Relaxed structures: Hf4ZrS6Se4

In Hf4ZrS6Se4, every Zr atom was replaced by Ti, V, Sn or Pt. Each began in the structure of Hf4ZrS6Se4, and the atoms and the lattice relaxed within its symmetry.

Hf4ZrS6Se4 (P3m1), relaxed in BEEF-vdW (VASP):
{"group": "P3m1", "cell": {"a": 3.709, "c": 32.225}, "sites": [["Hf", "1a", 0, 0, 0.2062], ["Hf", "1a", 0, 0, 0.3987], ["Hf", "1a", 0, 0, 0.6017], ["Hf", "1a", 0, 0, 0.8033], ["S", "1b", "1/3", "2/3", 0.2493], ["S", "1b", "1/3", "2/3", 0.4427], ["S", "1b", "1/3", "2/3", 0.6448], ["S", "1b", "1/3", "2/3", 0.8464], ["S", "1c", "2/3", "1/3", 0.3547], ["S", "1c", "2/3", "1/3", 0.9513], ["Se", "1b", "1/3", "2/3", 0.0466], ["Se", "1c", "2/3", "1/3", 0.1555], ["Se", "1c", "2/3", "1/3", 0.551], ["Se", "1c", "2/3", "1/3", 0.7527], ["Zr", "1a", 0, 0, 0.9951]]}

Hf4TiS6Se4 (P3m1), relaxed in rVV10 (our DFT code):
{"group": "P3m1", "cell": {"a": 3.681, "c": 29.835}, "sites": [["Hf", "1a", 0, 0, 0.2033], ["Hf", "1a", 0, 0, 0.3981], ["Hf", "1a", 0, 0, 0.6027], ["Hf", "1a", 0, 0, 0.8062], ["S", "1b", "1/3", "2/3", 0.251], ["S", "1b", "1/3", "2/3", 0.4467], ["S", "1b", "1/3", "2/3", 0.6504], ["S", "1b", "1/3", "2/3", 0.8539], ["S", "1c", "2/3", "1/3", 0.3496], ["S", "1c", "2/3", "1/3", 0.952], ["Se", "1b", "1/3", "2/3", 0.0466], ["Se", "1c", "2/3", "1/3", 0.1477], ["Se", "1c", "2/3", "1/3", 0.5471], ["Se", "1c", "2/3", "1/3", 0.7506], ["Ti", "1a", 0, 0, 0.994]]}

Hf4TiS6Se4 (P3m1), relaxed in BEEF-vdW (VASP):
{"group": "P3m1", "cell": {"a": 3.667, "c": 32.152}, "sites": [["Hf", "1a", 0, 0, 0.2036], ["Hf", "1a", 0, 0, 0.3979], ["Hf", "1a", 0, 0, 0.6025], ["Hf", "1a", 0, 0, 0.8059], ["S", "1b", "1/3", "2/3", 0.2475], ["S", "1b", "1/3", "2/3", 0.4427], ["S", "1b", "1/3", "2/3", 0.6463], ["S", "1b", "1/3", "2/3", 0.8498], ["S", "1c", "2/3", "1/3", 0.3533], ["S", "1c", "2/3", "1/3", 0.9553], ["Se", "1b", "1/3", "2/3", 0.0428], ["Se", "1c", "2/3", "1/3", 0.1524], ["Se", "1c", "2/3", "1/3", 0.5512], ["Se", "1c", "2/3", "1/3", 0.7546], ["Ti", "1a", 0, 0, 0.9941]]}

Hf4TiS6Se4 (P3m1), relaxed in r2SCAN+D3(BJ)-ATM (our DFT code):
{"group": "P3m1", "cell": {"a": 3.645, "c": 30.084}, "sites": [["Hf", "1a", 0, 0, 0.2026], ["Hf", "1a", 0, 0, 0.3981], ["Hf", "1a", 0, 0, 0.6027], ["Hf", "1a", 0, 0, 0.8063], ["S", "1b", "1/3", "2/3", 0.2493], ["S", "1b", "1/3", "2/3", 0.4457], ["S", "1b", "1/3", "2/3", 0.6494], ["S", "1b", "1/3", "2/3", 0.853], ["S", "1c", "2/3", "1/3", 0.3506], ["S", "1c", "2/3", "1/3", 0.953], ["Se", "1b", "1/3", "2/3", 0.0453], ["Se", "1c", "2/3", "1/3", 0.1486], ["Se", "1c", "2/3", "1/3", 0.5487], ["Se", "1c", "2/3", "1/3", 0.7523], ["Ti", "1a", 0, 0, 0.9945]]}

Hf4VS6Se4 (P3m1), spin-polarized, relaxed in rVV10 (our DFT code):
{"group": "P3m1", "cell": {"a": 3.664, "c": 29.723}, "sites": [["Hf", "1a", 0, 0, 0.2017], ["Hf", "1a", 0, 0, 0.3975], ["Hf", "1a", 0, 0, 0.6033], ["Hf", "1a", 0, 0, 0.8081], ["S", "1b", "1/3", "2/3", 0.2498], ["S", "1b", "1/3", "2/3", 0.4466], ["S", "1b", "1/3", "2/3", 0.6514], ["S", "1b", "1/3", "2/3", 0.8561], ["S", "1c", "2/3", "1/3", 0.3486], ["S", "1c", "2/3", "1/3", 0.9534], ["Se", "1b", "1/3", "2/3", 0.0454], ["Se", "1c", "2/3", "1/3", 0.1456], ["Se", "1c", "2/3", "1/3", 0.5472], ["Se", "1c", "2/3", "1/3", 0.752], ["V", "1a", 0, 0, 0.9934]]}

Hf4VS6Se4 (P3m1), spin-polarized, relaxed in r2SCAN+D3(BJ)-ATM (our DFT code):
{"group": "P3m1", "cell": {"a": 3.632, "c": 29.963}, "sites": [["Hf", "1a", 0, 0, 0.201], ["Hf", "1a", 0, 0, 0.3975], ["Hf", "1a", 0, 0, 0.6032], ["Hf", "1a", 0, 0, 0.808], ["S", "1b", "1/3", "2/3", 0.2482], ["S", "1b", "1/3", "2/3", 0.4455], ["S", "1b", "1/3", "2/3", 0.6504], ["S", "1b", "1/3", "2/3", 0.8551], ["S", "1c", "2/3", "1/3", 0.3496], ["S", "1c", "2/3", "1/3", 0.9546], ["Se", "1b", "1/3", "2/3", 0.0445], ["Se", "1c", "2/3", "1/3", 0.1466], ["Se", "1c", "2/3", "1/3", 0.5489], ["Se", "1c", "2/3", "1/3", 0.7536], ["V", "1a", 0, 0, 0.9934]]}

Hf4SnS6Se4 (P3m1), relaxed in rVV10 (our DFT code):
{"group": "P3m1", "cell": {"a": 3.736, "c": 30.005}, "sites": [["Hf", "1a", 0, 0, 0.2074], ["Hf", "1a", 0, 0, 0.3995], ["Hf", "1a", 0, 0, 0.6013], ["Hf", "1a", 0, 0, 0.8022], ["S", "1b", "1/3", "2/3", 0.2539], ["S", "1b", "1/3", "2/3", 0.447], ["S", "1b", "1/3", "2/3", 0.6478], ["S", "1b", "1/3", "2/3", 0.8487], ["S", "1c", "2/3", "1/3", 0.352], ["S", "1c", "2/3", "1/3", 0.9459], ["Se", "1b", "1/3", "2/3", 0.0512], ["Se", "1c", "2/3", "1/3", 0.1527], ["Se", "1c", "2/3", "1/3", 0.5467], ["Se", "1c", "2/3", "1/3", 0.7476], ["Sn", "1a", 0, 0, 0.9958]]}

Hf4SnS6Se4 (P3m1), relaxed in BEEF-vdW (VASP):
{"group": "P3m1", "cell": {"a": 3.72, "c": 32.356}, "sites": [["Hf", "1a", 0, 0, 0.2079], ["Hf", "1a", 0, 0, 0.3995], ["Hf", "1a", 0, 0, 0.601], ["Hf", "1a", 0, 0, 0.8016], ["S", "1b", "1/3", "2/3", 0.2507], ["S", "1b", "1/3", "2/3", 0.4431], ["S", "1b", "1/3", "2/3", 0.6438], ["S", "1b", "1/3", "2/3", 0.8443], ["S", "1c", "2/3", "1/3", 0.3558], ["S", "1c", "2/3", "1/3", 0.95], ["Se", "1b", "1/3", "2/3", 0.0469], ["Se", "1c", "2/3", "1/3", 0.1576], ["Se", "1c", "2/3", "1/3", 0.5507], ["Se", "1c", "2/3", "1/3", 0.7513], ["Sn", "1a", 0, 0, 0.9959]]}

Hf4SnS6Se4 (P3m1), relaxed in r2SCAN+D3(BJ)-ATM (our DFT code):
{"group": "P3m1", "cell": {"a": 3.692, "c": 30.356}, "sites": [["Hf", "1a", 0, 0, 0.207], ["Hf", "1a", 0, 0, 0.3996], ["Hf", "1a", 0, 0, 0.6011], ["Hf", "1a", 0, 0, 0.8018], ["S", "1b", "1/3", "2/3", 0.2526], ["S", "1b", "1/3", "2/3", 0.446], ["S", "1b", "1/3", "2/3", 0.6467], ["S", "1b", "1/3", "2/3", 0.8474], ["S", "1c", "2/3", "1/3", 0.3532], ["S", "1c", "2/3", "1/3", 0.948], ["Se", "1b", "1/3", "2/3", 0.0491], ["Se", "1c", "2/3", "1/3", 0.1541], ["Se", "1c", "2/3", "1/3", 0.5482], ["Se", "1c", "2/3", "1/3", 0.7489], ["Sn", "1a", 0, 0, 0.9961]]}

Hf4PtS6Se4 (P3m1), relaxed in rVV10 (our DFT code):
{"group": "P3m1", "cell": {"a": 3.711, "c": 29.297}, "sites": [["Hf", "1a", 0, 0, 0.1993], ["Hf", "1a", 0, 0, 0.3968], ["Hf", "1a", 0, 0, 0.6042], ["Hf", "1a", 0, 0, 0.8106], ["Pt", "1a", 0, 0, 0.9959], ["S", "1b", "1/3", "2/3", 0.2473], ["S", "1b", "1/3", "2/3", 0.4457], ["S", "1b", "1/3", "2/3", 0.6522], ["S", "1b", "1/3", "2/3", 0.8587], ["S", "1c", "2/3", "1/3", 0.3477], ["S", "1c", "2/3", "1/3", 0.9542], ["Se", "1b", "1/3", "2/3", 0.0421], ["Se", "1c", "2/3", "1/3", 0.1429], ["Se", "1c", "2/3", "1/3", 0.5479], ["Se", "1c", "2/3", "1/3", 0.7543]]}

Hf4PtS6Se4 (P3m1), relaxed in BEEF-vdW (VASP):
{"group": "P3m1", "cell": {"a": 3.693, "c": 31.751}, "sites": [["Hf", "1a", 0, 0, 0.2016], ["Hf", "1a", 0, 0, 0.3973], ["Hf", "1a", 0, 0, 0.6033], ["Hf", "1a", 0, 0, 0.8084], ["Pt", "1a", 0, 0, 0.9958], ["S", "1b", "1/3", "2/3", 0.2456], ["S", "1b", "1/3", "2/3", 0.4421], ["S", "1b", "1/3", "2/3", 0.6473], ["S", "1b", "1/3", "2/3", 0.8523], ["S", "1c", "2/3", "1/3", 0.3523], ["S", "1c", "2/3", "1/3", 0.9576], ["Se", "1b", "1/3", "2/3", 0.0381], ["Se", "1c", "2/3", "1/3", 0.15], ["Se", "1c", "2/3", "1/3", 0.5517], ["Se", "1c", "2/3", "1/3", 0.7568]]}

Hf4PtS6Se4 (P3m1), relaxed in r2SCAN+D3(BJ)-ATM (our DFT code):
{"group": "P3m1", "cell": {"a": 3.667, "c": 29.635}, "sites": [["Hf", "1a", 0, 0, 0.1989], ["Hf", "1a", 0, 0, 0.3969], ["Hf", "1a", 0, 0, 0.6041], ["Hf", "1a", 0, 0, 0.8103], ["Pt", "1a", 0, 0, 0.996], ["S", "1b", "1/3", "2/3", 0.246], ["S", "1b", "1/3", "2/3", 0.4448], ["S", "1b", "1/3", "2/3", 0.6512], ["S", "1b", "1/3", "2/3", 0.8574], ["S", "1c", "2/3", "1/3", 0.3489], ["S", "1c", "2/3", "1/3", 0.9558], ["Se", "1b", "1/3", "2/3", 0.0402], ["Se", "1c", "2/3", "1/3", 0.1443], ["Se", "1c", "2/3", "1/3", 0.5495], ["Se", "1c", "2/3", "1/3", 0.7557]]}

Hf4VS6Se4 (P3m1), held on the lattice of Hf4ZrS6Se4, spin-polarized, relaxed in r2SCAN+D3(BJ) (our DFT code):
{"group": "P3m1", "cell": {"a": 3.686, "c": 30.031}, "sites": [["Hf", "1a", 0, 0, 0.2002], ["Hf", "1a", 0, 0, 0.3972], ["Hf", "1a", 0, 0, 0.6034], ["Hf", "1a", 0, 0, 0.8086], ["S", "1b", "1/3", "2/3", 0.2464], ["S", "1b", "1/3", "2/3", 0.4443], ["S", "1b", "1/3", "2/3", 0.6496], ["S", "1b", "1/3", "2/3", 0.8548], ["S", "1c", "2/3", "1/3", 0.3501], ["S", "1c", "2/3", "1/3", 0.9563], ["Se", "1b", "1/3", "2/3", 0.0441], ["Se", "1c", "2/3", "1/3", 0.1466], ["Se", "1c", "2/3", "1/3", 0.5498], ["Se", "1c", "2/3", "1/3", 0.755], ["V", "1a", 0, 0, 0.9937]]}

Hf4VS6Se4 (P3m1), held on the lattice of Hf4ZrS6Se4, spin-polarized, relaxed in rVV10 (our DFT code):
{"group": "P3m1", "cell": {"a": 3.725, "c": 29.95}, "sites": [["Hf", "1a", 0, 0, 0.201], ["Hf", "1a", 0, 0, 0.3973], ["Hf", "1a", 0, 0, 0.6034], ["Hf", "1a", 0, 0, 0.8085], ["S", "1b", "1/3", "2/3", 0.2479], ["S", "1b", "1/3", "2/3", 0.4451], ["S", "1b", "1/3", "2/3", 0.6503], ["S", "1b", "1/3", "2/3", 0.8554], ["S", "1c", "2/3", "1/3", 0.3495], ["S", "1c", "2/3", "1/3", 0.9552], ["Se", "1b", "1/3", "2/3", 0.0447], ["Se", "1c", "2/3", "1/3", 0.146], ["Se", "1c", "2/3", "1/3", 0.5485], ["Se", "1c", "2/3", "1/3", 0.7535], ["V", "1a", 0, 0, 0.9935]]}

Hf4VS6Se4 (P3m1), held on the lattice of Hf4ZrS6Se4, spin-polarized, relaxed in r2SCAN+D3(BJ)-ATM (our DFT code):
{"group": "P3m1", "cell": {"a": 3.69, "c": 30.238}, "sites": [["Hf", "1a", 0, 0, 0.2001], ["Hf", "1a", 0, 0, 0.3972], ["Hf", "1a", 0, 0, 0.6034], ["Hf", "1a", 0, 0, 0.8087], ["S", "1b", "1/3", "2/3", 0.246], ["S", "1b", "1/3", "2/3", 0.4439], ["S", "1b", "1/3", "2/3", 0.6493], ["S", "1b", "1/3", "2/3", 0.8545], ["S", "1c", "2/3", "1/3", 0.3504], ["S", "1c", "2/3", "1/3", 0.9566], ["Se", "1b", "1/3", "2/3", 0.0437], ["Se", "1c", "2/3", "1/3", 0.1469], ["Se", "1c", "2/3", "1/3", 0.5502], ["Se", "1c", "2/3", "1/3", 0.7554], ["V", "1a", 0, 0, 0.9937]]}
